Relaxed structures: Ga6AlAs6Sb

One point defect at a time was put into Ga6AlAs6Sb: As-on-Ga antisite (site 3 of 6); Ga interstitial; Sb interstitial. The perfect cell has 42 atoms. Its lattice was held, and the atoms relaxed.

Ga6AlAs6Sb (R3m), relaxed in PBEsol:
{"group": "R3m", "cell": {"a": 4.051, "c": 69.47}, "sites": [["Al", "3a", 0, 0, 0.8572], ["As", "3a", 0, 0, 0.1084], ["As", "3a", 0, 0, 0.2488], ["As", "3a", 0, 0, 0.3949], ["As", "3a", 0, 0, 0.5352], ["As", "3a", 0, 0, 0.8218], ["As", "3a", 0, 0, 0.9622], ["Ga", "3a", 0, 0, 0.1437], ["Ga", "3a", 0, 0, 0.284], ["Ga", "3a", 0, 0, 0.4303], ["Ga", "3a", 0, 0, 0.5706], ["Ga", "3a", 0, 0, 0.7169], ["Ga", "3a", 0, 0, 0.9972], ["Sb", "3a", 0, 0, 0.6789]]}

A neutral As-on-Ga antisite (site 3 of 6) in Ga6AlAs6Sb (R3m), 42-atom cell, relaxed in PBEsol:
42
Lattice="0 -7.017 0 -6.0769 -3.5085 0 2.0256 -1.1695 -23.1565" pbc="T T T"
Sb -4.051 -7.018 -22.304
Sb 0.002 -7.018 -22.283
Sb -2.025 -3.509 -22.304
Ga -4.053 -7.017 -19.67
Ga 0 -7.017 -19.655
Ga -2.027 -3.507 -19.67
As -4.05 -9.354 -18.876
As -2.029 -5.845 -18.882
As -0.001 -2.341 -18.876
Ga -4.049 -9.356 -16.426
Ga -2.027 -5.847 -16.434
Ga 0.001 -2.341 -16.426
As -2.024 -8.184 -15.642
As -4.049 -4.679 -15.641
As -0.001 -4.681 -15.642
Ga -2.026 -8.183 -13.196
Ga -4.05 -4.679 -13.196
Ga -0.003 -4.679 -13.196
As -4.057 -7.019 -12.403
As 0.004 -7.019 -12.402
As -2.026 -3.502 -12.403
Al -4.069 -7.027 -9.954
Al 0.017 -7.027 -9.954
Al -2.026 -3.488 -9.954
As -2.026 -5.847 -9.264
As -4.051 -9.356 -9.14
As 0 -2.339 -9.14
Ga -4.051 -9.358 -6.689
As -2.025 -5.848 -6.674
Ga 0.002 -2.338 -6.689
As -2.026 -8.3 -5.83
As -4.148 -4.622 -5.828
As 0.098 -4.621 -5.83
Ga -2.026 -8.195 -3.383
Ga -4.059 -4.673 -3.381
Ga 0.008 -4.673 -3.383
As -4.046 -7.014 -2.602
As -0.006 -7.014 -2.601
As -2.025 -3.515 -2.602
Ga -4.044 -7.013 -0.165
Ga -0.006 -7.013 -0.166
Ga -2.025 -3.517 -0.165

A neutral Ga interstitial in Ga6AlAs6Sb (R3m), 42-atom cell, relaxed in PBEsol:
43
Lattice="0 -7.017 0 -6.0769 -3.5085 0 2.0256 -1.1695 -23.1565" pbc="T T T"
Sb -4.046 -7.072 -22.333
Sb -0.046 -6.991 -22.339
Sb -1.975 -3.486 -22.333
Ga -4.061 -4.672 -20.721
Ga -4.048 -7.151 -19.595
Ga -0.116 -6.95 -19.595
Ga -1.908 -3.444 -19.595
As -4.052 -9.43 -18.783
As -2.096 -5.807 -18.784
As 0.064 -2.302 -18.783
Ga -4.051 -9.367 -16.316
Ga -2.035 -5.842 -16.316
Ga 0.01 -2.334 -16.316
As -2.025 -8.186 -15.587
As 0 -4.679 -15.587
As -4.051 -4.678 -15.55
Ga -2.024 -8.187 -13.133
Ga -4.049 -4.679 -13.109
Ga 0.002 -4.679 -13.133
As -4.049 -7.022 -12.358
As 0 -7.017 -12.359
As -2.02 -3.508 -12.358
Al -4.052 -7.019 -9.913
Al -0.003 -7.016 -9.915
Al -2.024 -3.507 -9.913
As -4.053 -9.357 -9.145
As -2.027 -5.847 -9.146
As 0 -2.337 -9.145
Ga -4.051 -9.357 -6.701
Ga -2.023 -5.849 -6.702
Ga 0.001 -2.338 -6.701
As -2.026 -8.189 -5.932
As -4.047 -4.681 -5.933
As 0.002 -4.677 -5.932
Ga -2.038 -8.187 -3.499
Ga -4.048 -4.68 -3.501
Ga -0.006 -4.667 -3.499
As -0.003 -7.015 -2.757
As -4.056 -7.014 -2.716
As -2.031 -3.506 -2.716
Ga -4.05 -7.022 -0.3
Ga 0.002 -7.018 -0.337
Ga -2.021 -3.507 -0.3

A neutral Sb interstitial in Ga6AlAs6Sb (R3m), 42-atom cell, relaxed in PBEsol:
43
Lattice="0 -7.017 0 -6.0769 -3.5085 0 2.0256 -1.1695 -23.1565" pbc="T T T"
Sb -1.612 -3.287 -22.36
Sb -3.875 -7.788 -22.144
Sb -0.682 -7.507 -22.124
Sb -4.059 -4.957 -21.564
Ga -2.032 -3.7 -19.647
Ga -0.086 -7.197 -19.514
Ga -4.067 -7.256 -19.45
As -4.074 -9.599 -18.756
As -0.025 -2.535 -18.752
As -2.068 -5.999 -18.718
Ga -4.056 -9.539 -16.319
Ga -2.042 -5.987 -16.292
Ga -0.007 -2.505 -16.319
As -2.035 -8.341 -15.57
As 0.003 -4.838 -15.556
As -4.068 -4.84 -15.528
Ga -2.019 -8.314 -13.137
Ga -4.047 -4.806 -13.112
Ga 0.013 -4.806 -13.131
As -4.04 -7.142 -12.358
As 0.007 -7.139 -12.362
As -2.013 -3.634 -12.367
Al -4.023 -7.105 -9.927
Al 0.035 -7.104 -9.933
Al -1.994 -3.601 -9.935
As -4.01 -9.438 -9.178
As -1.988 -5.941 -9.182
As 0.023 -2.42 -9.181
Ga -1.964 -5.919 -6.75
Ga -3.978 -9.377 -6.743
Ga 0.026 -2.375 -6.748
As -3.996 -4.721 -6.058
As 0.056 -4.715 -6.01
As -1.973 -8.224 -5.883
Ga -3.937 -4.828 -3.663
Ga 0.142 -4.648 -3.596
Ga -2.043 -8.164 -3.41
As 0.118 -7.054 -2.805
As -1.962 -3.569 -2.819
As -4.042 -7.02 -2.506
Ga -4.629 -4.932 -0.791
Ga -0.047 -5.728 -0.636
Ga -2.056 -4.008 -0.4
